Crystal record: HfZr3N4 (P-3m1)

This crystal was built from HfZr3N4 (P-6m2; itself made from ZrN by substitution) by rearranging the Zr and Hf atoms into a pattern of space group P-3m1.

Method
VASP relaxed the cell in PBE, with PBE PAW potentials (N, Zr_sv, Hf_pv), a 520 eV cutoff, Gaussian smearing of 0.1 eV. A copy was also relaxed with the machine-learned potential PET-OMAD-S.

Computing times, on virtual CPUs of a shared server
Method | k-points | One run
PBE (VASP) | 12×12×2 | not given
rSCAN (Quantum ESPRESSO) | 12×12×2 | 13 min on 16 CPUs
PET-OMAD-S | n/a | under 1 s on 1 CPU
One run is the wall time to compute the 16-atom cell from scratch, at fixed geometry with those k-points, plus any analysis of its bands, orbitals and charges, which differs between methods.

The density of states is a broadened average over interpolated bands, and can be 20% or more from the value at the Fermi level itself. The k-mesh alone can make changes of about 3% in the density of states, so its trend here is hardly resolved.

Structure
The crystal is trigonal (P-3m1). Its primitive cell in extended XYZ format, in Å:
16
Lattice="3.1824 0 0 -1.5912 2.756 0 0 0 21.9333" pbc="T T T"
N 0 0 6.803
N 0 0 17.779
N 0 0 9.567
N 0 0 20.534
N 0 0 1.356
N 0 0 12.332
N 0 0 4.119
N 0 0 15.015
Zr 0 1.837 8.192
Zr 0 1.837 19.159
Zr 1.591 0.919 21.909
Zr 1.591 0.919 10.943
Zr 0 1.837 2.726
Zr 1.591 0.919 16.408
Hf 0 1.837 13.675
Hf 1.591 0.919 5.459

Properties
Property | PBE | PET-OMAD-S
Formation energy (eV/atom) | −1.719 | −1.932
Volume per atom (Å³) | 12.02 | 11.63
Bulk modulus (GPa) | n/a | 230
Density of states within 0.4 eV of E_F (states/eV per atom) | 0.27 | n/a

It has no band gap in PBE, and the states at the Fermi level are mainly Zr d.

Stability
At 0 K, PET-OMAD-S finds no imaginary vibration in a supercell of 64 atoms.